Relaxed structures: YSc5S6

Films of YSc5S6 with (010) faces were cut to different thicknesses. Each has the bulk's composition, and bare surfaces. Indices refer to the conventional cell of the ordered crystal (C2/m). On the cubic axes of the simpler crystal in which Sc and Y aren't told apart, (010) is of the type {110}. The in-plane lattice was held at the bulk's, and all atoms relaxed.

YSc5S6 (C2/m), relaxed in r2SCAN+SOC:
{"group": "C2/m", "cell": {"a": 6.453, "b": 11.165, "c": 6.452, "beta": 109.46}, "sites": [["S", "4i", 0.2424, 0.5, 0.2543], ["S", "8j", 0.2434, 0.3283, 0.744], ["Sc", "2d", 0, 0.5, 0.5], ["Sc", "4g", 0, 0.3348, 0], ["Sc", "4h", 0, 0.1624, 0.5], ["Y", "2a", 0, 0, 0]]}

The (010) surface of YSc5S6 (C2/m), 5.5 Å film, relaxed in r2SCAN:
12
Lattice="6.4517 0 0 -2.1496 6.0831 0 0 0 16.7962" pbc="T T F"
S 4.266 1.471 6.448
S 0.036 4.612 6.448
Sc 0 0 6.798
Sc 2.151 3.042 6.798
Sc 3.226 0 8.398
S 1.128 1.484 8.398
Y -1.075 3.042 8.398
S 3.174 4.599 8.398
Sc 0 0 9.998
Sc 2.151 3.042 9.998
S 4.266 1.471 10.348
S 0.036 4.612 10.348

The (010) surface of YSc5S6 (C2/m), 5.5 Å film, relaxed in PBEsol:
12
Lattice="6.3751 0.0001 0 -2.124 6.0097 0 0 0 16.7962" pbc="T T F"
S 4.214 1.451 6.456
S 0.037 4.559 6.456
Sc 0 0 6.805
Sc 2.126 3.005 6.805
Sc 3.188 0 8.398
S 1.115 1.465 8.398
Y -1.062 3.005 8.398
S 3.136 4.545 8.398
Sc 0 0 9.991
Sc 2.126 3.005 9.991
S 4.214 1.451 10.34
S 0.037 4.559 10.34

The (010) surface of YSc5S6 (C2/m), 5.5 Å film, relaxed in r2SCAN+SOC:
12
Lattice="6.4521 0 0 -2.1497 6.0834 0 0 0 16.7962" pbc="T T F"
S 4.267 1.471 6.448
S 0.036 4.612 6.448
Sc 0 0 6.799
Sc 2.151 3.042 6.799
Sc 3.226 0 8.398
S 1.128 1.484 8.398
Y -1.075 3.042 8.398
S 3.174 4.6 8.398
Sc 0 0 9.998
Sc 2.151 3.042 9.998
S 4.267 1.471 10.348
S 0.036 4.612 10.348

The (010) surface of YSc5S6 (C2/m), 11.0 Å film, relaxed in r2SCAN:
24
Lattice="6.4517 0 0 -2.1496 6.083 0 0 0 22.3116" pbc="T T F"
S 4.265 1.47 6.385
S 0.037 4.613 6.385
Sc 0 0 6.779
Sc 2.151 3.042 6.785
Sc 3.226 0 8.252
Y -1.075 3.042 8.272
S 1.125 1.48 8.396
S 3.177 4.603 8.396
Sc 2.151 3.042 10.138
Sc 0 0 10.153
S 4.28 1.483 10.265
S 0.022 4.6 10.265
S 1.097 1.559 12.047
S 3.205 4.525 12.047
Sc 3.226 0 12.174
Sc -1.075 3.042 12.159
S 4.252 1.561 13.915
S 0.05 4.522 13.915
Y 0 0 14.04
Sc 2.151 3.042 14.059
Sc 3.226 0 15.527
Sc -1.075 3.042 15.533
S 1.112 1.571 15.927
S 3.19 4.512 15.927

The (010) surface of YSc5S6 (C2/m), 11.0 Å film, relaxed in PBEsol:
24
Lattice="6.3751 0.0001 0 -2.124 6.0097 0 0 0 22.3116" pbc="T T F"
S 4.212 1.45 6.428
S 0.039 4.559 6.428
Sc 0 0 6.822
Sc 2.126 3.005 6.828
Sc 3.188 0 8.301
Y -1.062 3.005 8.316
S 1.111 1.461 8.43
S 3.14 4.549 8.43
Sc 0 0 10.181
Sc 2.126 3.005 10.158
S 4.227 1.462 10.277
S 0.024 4.547 10.277
S 1.086 1.542 12.034
S 3.165 4.467 12.034
Sc -1.062 3.005 12.13
Sc 3.188 0 12.153
S 4.202 1.544 13.882
S 0.05 4.465 13.882
Y 0 0 13.996
Sc 2.126 3.005 14.011
Sc 3.188 0 15.483
Sc -1.062 3.005 15.489
S 1.101 1.555 15.883
S 3.15 4.455 15.883

The (010) surface of YSc5S6 (C2/m), 11.0 Å film, relaxed in r2SCAN+SOC:
24
Lattice="6.452 -0.0001 0 -2.1497 6.0835 0 0 0 22.3116" pbc="T T F"
S 4.265 1.47 6.386
S 0.037 4.613 6.386
Sc 0 0 6.78
Sc 2.151 3.042 6.785
Sc 3.226 0 8.253
Y -1.075 3.042 8.272
S 1.125 1.48 8.396
S 3.177 4.603 8.396
Sc 2.151 3.042 10.138
Sc 0 0 10.153
S 4.28 1.483 10.265
S 0.022 4.6 10.265
S 1.097 1.559 12.047
S 3.206 4.525 12.047
Sc 3.226 0 12.174
Sc -1.075 3.042 12.159
S 4.252 1.561 13.915
S 0.05 4.522 13.915
Y 0 0 14.039
Sc 2.151 3.042 14.059
Sc 3.226 0 15.527
Sc -1.075 3.042 15.532
S 1.112 1.571 15.926
S 3.19 4.512 15.926

The (010) surface of YSc5S6 (C2/m), 16.5 Å film, relaxed in r2SCAN:
36
Lattice="6.4517 0 0 -2.1496 6.083 0 0 0 27.8269" pbc="T T F"
S 4.266 1.471 6.351
S 0.037 4.612 6.351
Sc 0 0 6.74
Sc 2.151 3.042 6.745
Sc 3.226 0 8.218
Y -1.075 3.042 8.24
S 1.125 1.481 8.352
S 3.177 4.602 8.352
Sc 0 0 10.117
Sc 2.151 3.042 10.102
S 4.279 1.482 10.238
S 0.023 4.601 10.238
S 1.098 1.559 11.99
S 3.204 4.524 11.99
Sc -1.075 3.042 12.141
Sc 3.226 0 12.161
Y 0 0 13.913
S 4.256 1.565 13.913
Sc 2.151 3.042 13.913
S 0.047 4.518 13.913
Sc 3.226 0 15.666
Sc -1.075 3.042 15.686
S 1.098 1.559 15.837
S 3.204 4.524 15.837
S 4.279 1.482 17.589
S 0.023 4.601 17.589
Sc 0 0 17.71
Sc 2.151 3.042 17.725
S 1.125 1.481 19.475
S 3.177 4.602 19.475
Sc 3.226 0 19.609
Y -1.075 3.042 19.587
Sc 0 0 21.087
Sc 2.151 3.042 21.082
S 4.266 1.471 21.476
S 0.037 4.612 21.476

The (010) surface of YSc5S6 (C2/m), 16.5 Å film, relaxed in PBEsol:
36
Lattice="6.3751 0.0001 0 -2.124 6.0097 0 0 0 27.8269" pbc="T T F"
S 4.213 1.451 6.429
S 0.038 4.559 6.429
Sc 0 0 6.818
Sc 2.126 3.005 6.822
Sc 3.188 0 8.305
Y -1.062 3.005 8.32
S 1.112 1.461 8.421
S 3.139 4.549 8.421
Sc 0 0 10.18
Sc 2.126 3.005 10.157
S 4.225 1.461 10.286
S 0.026 4.549 10.286
S 1.088 1.542 12.011
S 3.163 4.467 12.011
Sc -1.062 3.005 12.144
Sc 3.188 0 12.176
Y 0 0 13.913
S 4.206 1.551 13.913
Sc 2.126 3.005 13.913
S 0.045 4.459 13.913
Sc 3.188 0 15.651
Sc -1.062 3.005 15.683
S 1.088 1.542 15.816
S 3.163 4.467 15.816
S 4.225 1.461 17.541
S 0.026 4.549 17.541
Sc 0 0 17.647
Sc 2.126 3.005 17.67
S 1.112 1.461 19.406
S 3.139 4.549 19.406
Sc 3.188 0 19.522
Y -1.062 3.005 19.507
Sc 0 0 21.009
Sc 2.126 3.005 21.005
S 4.213 1.451 21.398
S 0.038 4.559 21.398

The (010) surface of YSc5S6 (C2/m), 16.5 Å film, relaxed in r2SCAN+SOC:
36
Lattice="6.452 -0.0001 0 -2.1497 6.0835 0 0 0 27.8269" pbc="T T F"
S 4.266 1.471 6.352
S 0.036 4.613 6.352
Sc 0 0 6.742
Sc 2.151 3.042 6.744
Sc 3.226 0 8.219
Y -1.075 3.042 8.24
S 1.126 1.481 8.353
S 3.177 4.602 8.353
Sc 0 0 10.117
Sc 2.151 3.042 10.102
S 4.28 1.482 10.239
S 0.023 4.601 10.239
S 1.098 1.559 11.99
S 3.204 4.524 11.99
Sc -1.075 3.042 12.141
Sc 3.226 0 12.161
Y 0 0 13.913
S 4.256 1.565 13.913
Sc 2.151 3.042 13.913
S 0.047 4.519 13.913
Sc 3.226 0 15.666
Sc -1.075 3.042 15.686
S 1.098 1.559 15.837
S 3.204 4.524 15.837
S 4.28 1.482 17.588
S 0.023 4.601 17.588
Sc 0 0 17.71
Sc 2.151 3.042 17.725
S 1.126 1.481 19.474
S 3.177 4.602 19.474
Sc 3.226 0 19.608
Y -1.075 3.042 19.587
Sc 0 0 21.085
Sc 2.151 3.042 21.083
S 4.266 1.471 21.475
S 0.036 4.613 21.475
